Relaxed structures: MnFe2Si

Biaxial strain was applied to MnFe2Si in the (001) plane. Positive strain is tensile. The atoms and the rest of the lattice relaxed, so that the only stress is the imposed one.

MnFe2Si (Fm-3m), -2% biaxial strain in the (001) plane, spin-polarized, relaxed in PBEsol (VASP):
{"group": "I4/mmm", "cell": {"a": 3.826, "c": 5.708}, "sites": [["Fe", "4d", 0, 0.5, 0.25], ["Mn", "2a", 0, 0, 0], ["Si", "2b", 0, 0, 0.5]]}

MnFe2Si (Fm-3m), -2% biaxial strain in the (001) plane, spin-polarized, relaxed in LDA (our DFT code):
{"group": "I4/mmm", "cell": {"a": 3.789, "c": 5.655}, "sites": [["Fe", "4d", 0, 0.5, 0.25], ["Mn", "2a", 0, 0, 0], ["Si", "2b", 0, 0, 0.5]]}

MnFe2Si (Fm-3m), -1% biaxial strain in the (001) plane, spin-polarized, relaxed in PBEsol (VASP):
{"group": "I4/mmm", "cell": {"a": 3.865, "c": 5.619}, "sites": [["Fe", "4d", 0, 0.5, 0.25], ["Mn", "2a", 0, 0, 0], ["Si", "2b", 0, 0, 0.5]]}

MnFe2Si (Fm-3m), -1% biaxial strain in the (001) plane, spin-polarized, relaxed in LDA (our DFT code):
{"group": "I4/mmm", "cell": {"a": 3.828, "c": 5.564}, "sites": [["Fe", "4d", 0, 0.5, 0.25], ["Mn", "2a", 0, 0, 0], ["Si", "2b", 0, 0, 0.5]]}

MnFe2Si (Fm-3m), +1% biaxial strain in the (001) plane, spin-polarized, relaxed in PBEsol (VASP):
{"group": "I4/mmm", "cell": {"a": 3.943, "c": 5.429}, "sites": [["Fe", "4d", 0, 0.5, 0.25], ["Mn", "2a", 0, 0, 0], ["Si", "2b", 0, 0, 0.5]]}

MnFe2Si (Fm-3m), +1% biaxial strain in the (001) plane, spin-polarized, relaxed in LDA (our DFT code):
{"group": "I4/mmm", "cell": {"a": 3.905, "c": 5.377}, "sites": [["Fe", "4d", 0, 0.5, 0.25], ["Mn", "2a", 0, 0, 0], ["Si", "2b", 0, 0, 0.5]]}

MnFe2Si (Fm-3m), +2% biaxial strain in the (001) plane, spin-polarized, relaxed in PBEsol (VASP):
{"group": "I4/mmm", "cell": {"a": 3.982, "c": 5.364}, "sites": [["Fe", "4d", 0, 0.5, 0.25], ["Mn", "2a", 0, 0, 0], ["Si", "2b", 0, 0, 0.5]]}

MnFe2Si (Fm-3m), +2% biaxial strain in the (001) plane, spin-polarized, relaxed in LDA (our DFT code):
{"group": "I4/mmm", "cell": {"a": 3.944, "c": 5.31}, "sites": [["Fe", "4d", 0, 0.5, 0.25], ["Mn", "2a", 0, 0, 0], ["Si", "2b", 0, 0, 0.5]]}

MnFe2Si (Fm-3m), +2% biaxial strain in the (001) plane, other dimensions held, spin-polarized, relaxed in PBEsol (VASP):
{"group": "I4/mmm", "cell": {"a": 3.982, "c": 5.522}, "sites": [["Fe", "4d", 0, 0.5, 0.25], ["Mn", "2a", 0, 0, 0], ["Si", "2b", 0, 0, 0.5]]}

MnFe2Si (Fm-3m), +2% biaxial strain in the (001) plane, other dimensions held, spin-polarized, relaxed in LDA (our DFT code):
{"group": "I4/mmm", "cell": {"a": 3.944, "c": 5.468}, "sites": [["Fe", "4d", 0, 0.5, 0.25], ["Mn", "2a", 0, 0, 0], ["Si", "2b", 0, 0, 0.5]]}
